Relaxed structures: Rb2SiF6

Films of Rb2SiF6 with (110) faces were cut to different thicknesses. Each has the bulk's composition, and bare surfaces. The in-plane lattice was held at the bulk's, and all atoms relaxed.

The (110) surface of Rb2SiF6 (Fm-3m), 6.1 Å film, relaxed in r2SCAN (VASP):
18
Lattice="5.9293 0 0 0 8.3854 0 0 0 18.4805" pbc="T T F"
F 1.738 4.193 6.699
F 4.191 4.193 6.699
Rb 0 2.207 7.784
Si 2.965 4.193 7.849
Rb 0 6.179 7.784
F 2.965 2.49 7.892
F 2.965 5.896 7.892
F 1.767 4.193 9.097
F 4.162 4.193 9.097
F 1.197 0 9.383
F 4.732 0 9.383
Si 0 0 10.632
F 0 1.703 10.588
F 0 6.682 10.588
Rb 2.965 1.986 10.696
Rb 2.965 6.399 10.696
F 1.226 0 11.782
F 4.703 0 11.782

The (110) surface of Rb2SiF6 (Fm-3m), 6.1 Å film, relaxed in PBE (Quantum ESPRESSO):
18
Lattice="6.1062 0 0 0 8.6354 0 0 0 18.4805" pbc="T T F"
F 1.811 4.318 6.695
F 4.295 4.318 6.695
Rb 0 2.311 7.774
Rb 0 6.324 7.774
F 3.053 2.597 7.896
Si 3.053 4.318 7.857
F 3.053 6.039 7.896
F 1.843 4.318 9.119
F 4.263 4.318 9.119
F 1.21 0 9.361
F 4.896 0 9.361
Si 0 0 10.623
F 0 1.721 10.585
F 0 6.914 10.585
Rb 3.053 2.006 10.706
Rb 3.053 6.629 10.706
F 1.242 0 11.785
F 4.864 0 11.785

The (110) surface of Rb2SiF6 (Fm-3m), 9.1 Å film, relaxed in r2SCAN (VASP):
27
Lattice="5.9293 0 0 0 8.3854 0 0 0 21.5246" pbc="T T F"
F 1.736 4.193 6.659
F 4.194 4.193 6.659
Rb 0 2.221 7.848
Si 2.965 4.193 7.804
Rb 0 6.165 7.848
F 2.965 2.488 7.857
F 2.965 5.897 7.857
F 1.762 4.193 9.048
F 4.167 4.193 9.048
F 1.199 0 9.552
F 4.73 0 9.552
Si 0 0 10.762
F 0 1.702 10.762
Rb 2.965 2.117 10.762
Rb 2.965 6.268 10.762
F 0 6.684 10.762
F 1.199 0 11.972
F 4.73 0 11.972
F 1.762 4.193 12.476
F 4.167 4.193 12.476
Rb 0 2.221 13.677
F 2.965 2.488 13.667
Si 2.965 4.193 13.72
F 2.965 5.897 13.667
Rb 0 6.165 13.677
F 1.736 4.193 14.866
F 4.194 4.193 14.866

The (110) surface of Rb2SiF6 (Fm-3m), 9.1 Å film, relaxed in PBE (Quantum ESPRESSO):
27
Lattice="6.1062 0 0 0 8.6354 0 0 0 21.5246" pbc="T T F"
F 1.809 4.318 6.601
F 4.297 4.318 6.601
Rb 0 2.327 7.809
F 3.053 2.595 7.81
Si 3.053 4.318 7.757
F 3.053 6.04 7.81
Rb 0 6.308 7.809
F 1.836 4.318 9.015
F 4.27 4.318 9.015
F 1.212 0 9.54
F 4.894 0 9.54
Si 0 0 10.762
F 0 1.722 10.762
Rb 3.053 2.172 10.762
Rb 3.053 6.464 10.762
F 0 6.914 10.762
F 1.212 0 11.985
F 4.894 0 11.985
F 1.836 4.318 12.509
F 4.27 4.318 12.509
Rb 0 2.327 13.716
F 3.053 2.595 13.714
F 3.053 6.04 13.714
Rb 0 6.308 13.716
Si 3.053 4.318 13.767
F 1.809 4.318 14.924
F 4.297 4.318 14.924

The (110) surface of Rb2SiF6 (Fm-3m), 12.2 Å film, relaxed in r2SCAN (VASP):
36
Lattice="5.9293 0 0 0 8.3854 0 0 0 24.5687" pbc="T T F"
F 1.737 4.193 6.707
F 4.192 4.193 6.707
Rb 0 2.22 7.855
F 2.965 2.49 7.907
Si 2.965 4.193 7.856
F 2.965 5.896 7.907
Rb 0 6.165 7.855
F 1.762 4.193 9.099
F 4.167 4.193 9.099
F 1.199 0 9.519
F 4.73 0 9.519
Si 0 0 10.729
F 0 1.702 10.734
F 0 6.683 10.734
Rb 2.965 2.116 10.814
Rb 2.965 6.269 10.814
F 1.204 0 11.932
F 4.725 0 11.932
F 1.76 4.193 12.637
F 4.169 4.193 12.637
Rb 0 2.076 13.755
F 2.965 2.491 13.835
Si 2.965 4.193 13.84
F 2.965 5.895 13.835
Rb 0 6.309 13.755
F 1.765 4.193 15.05
F 4.164 4.193 15.05
F 1.202 0 15.469
F 4.727 0 15.469
Si 0 0 16.713
F 0 1.703 16.662
Rb 2.965 1.973 16.713
Rb 2.965 6.413 16.713
F 0 6.682 16.662
F 1.227 0 17.862
F 4.702 0 17.862

The (110) surface of Rb2SiF6 (Fm-3m), 12.2 Å film, relaxed in PBE (Quantum ESPRESSO):
36
Lattice="6.1062 0 0 0 8.6354 0 0 0 24.5687" pbc="T T F"
F 1.81 4.318 6.635
F 4.296 4.318 6.635
Rb 0 2.326 7.789
F 3.053 2.597 7.846
Si 3.053 4.318 7.795
F 3.053 6.038 7.846
Rb 0 6.309 7.789
F 1.837 4.318 9.053
F 4.269 4.318 9.053
F 1.211 0 9.456
F 4.895 0 9.456
Si 0 0 10.679
F 0 1.722 10.687
F 0 6.914 10.687
Rb 3.053 2.169 10.788
Rb 3.053 6.466 10.788
F 1.218 0 11.894
F 4.888 0 11.894
F 1.835 4.318 12.675
F 4.271 4.318 12.675
Rb 0 2.149 13.781
Rb 0 6.487 13.781
F 3.053 2.596 13.882
Si 3.053 4.318 13.89
F 3.053 6.039 13.882
F 1.842 4.318 15.113
F 4.264 4.318 15.113
F 1.216 0 15.515
F 4.89 0 15.515
F 0 1.721 16.723
F 0 6.915 16.723
Si 0 0 16.773
Rb 3.053 1.992 16.78
Rb 3.053 6.644 16.78
F 1.243 0 17.933
F 4.864 0 17.933
